Relaxed structures: MnIr7

One point defect at a time was put into MnIr7: Mn vacancy; Ir vacancy (site 3 of 3). The perfect cell has 32 atoms. Its lattice was held, and the atoms relaxed.

MnIr7 (I4/mmm), spin-polarized, relaxed in r2SCAN:
{"group": "I4/mmm", "cell": {"a": 5.418, "c": 7.687}, "sites": [["Ir", "2b", 0, 0, 0.5], ["Ir", "4c", 0, 0.5, 0], ["Ir", "8f", 0.25, 0.25, 0.25], ["Mn", "2a", 0, 0, 0]]}

A neutral Mn vacancy in MnIr7 (I4/mmm), 32-atom cell, spin-polarized, relaxed in r2SCAN:
{"group": "I4/mmm", "cell": {"a": 7.662, "c": 15.374}, "sites": [["Ir", "4c", 0, 0.5, 0], ["Ir", "4e", 0, 0, 0.2492], ["Ir", "8f", 0.25, 0.25, 0.25], ["Ir", "8h", 0.2466, 0.2466, 0], ["Ir", "16n", 0, 0.2468, 0.1229], ["Ir", "16n", 0, 0.2494, 0.3748], ["Mn", "2b", 0, 0, 0.5], ["Mn", "4d", 0, 0.5, 0.25]]}

A neutral Mn vacancy in MnIr7 (I4/mmm), 32-atom cell, spin-polarized, relaxed in PBEsol:
{"group": "I4/mmm", "cell": {"a": 7.609, "c": 15.247}, "sites": [["Ir", "4c", 0, 0.5, 0], ["Ir", "4e", 0, 0, 0.2487], ["Ir", "8f", 0.25, 0.25, 0.25], ["Ir", "8h", 0.2495, 0.2495, 0.5], ["Ir", "16n", 0, 0.2497, 0.1246], ["Ir", "16n", 0, 0.2502, 0.3744], ["Mn", "2b", 0, 0, 0.5], ["Mn", "4d", 0, 0.5, 0.25]]}

A neutral Ir vacancy (site 3 of 3) in MnIr7 (I4/mmm), 32-atom cell, spin-polarized, relaxed in r2SCAN:
{"group": "C2/m", "cell": {"a": 17.178, "b": 7.662, "c": 7.662, "beta": 116.49}, "sites": [["Ir", "2a", 0, 0, 0], ["Ir", "2c", 0, 0, 0.5], ["Ir", "2d", 0, 0.5, 0.5], ["Ir", "4e", 0.25, 0.25, 0], ["Ir", "4f", 0.25, 0.25, 0.5], ["Ir", "4i", 0.1233, 0.5, 0.3709], ["Ir", "4i", 0.1259, 0, 0.8766], ["Ir", "4i", 0.2484, 0.5, 0.2479], ["Ir", "4i", 0.2497, 0, 0.2499], ["Ir", "8j", 0.0013, 0.2485, 0.2505], ["Ir", "8j", 0.1235, 0.2499, 0.1251], ["Ir", "8j", 0.1261, 0.2521, 0.627], ["Mn", "4i", 0.1206, 0.5, 0.8788], ["Mn", "4i", 0.1259, 0, 0.378]]}

A neutral Ir vacancy (site 3 of 3) in MnIr7 (I4/mmm), 32-atom cell, spin-polarized, relaxed in PBEsol:
{"group": "C2/m", "cell": {"a": 17.04, "b": 7.609, "c": 7.609, "beta": 116.52}, "sites": [["Ir", "2a", 0, 0, 0], ["Ir", "2b", 0, 0.5, 0], ["Ir", "2c", 0, 0, 0.5], ["Ir", "4e", 0.25, 0.25, 0], ["Ir", "4f", 0.25, 0.25, 0.5], ["Ir", "4i", 0.1229, 0.5, 0.3761], ["Ir", "4i", 0.1258, 0, 0.8749], ["Ir", "4i", 0.2486, 0.5, 0.7488], ["Ir", "4i", 0.2492, 0, 0.7478], ["Ir", "8j", 0.0005, 0.2498, 0.2515], ["Ir", "8j", 0.1233, 0.2514, 0.6229], ["Ir", "8j", 0.126, 0.2514, 0.126], ["Mn", "4i", 0.1222, 0.5, 0.867], ["Mn", "4i", 0.1257, 0, 0.3743]]}
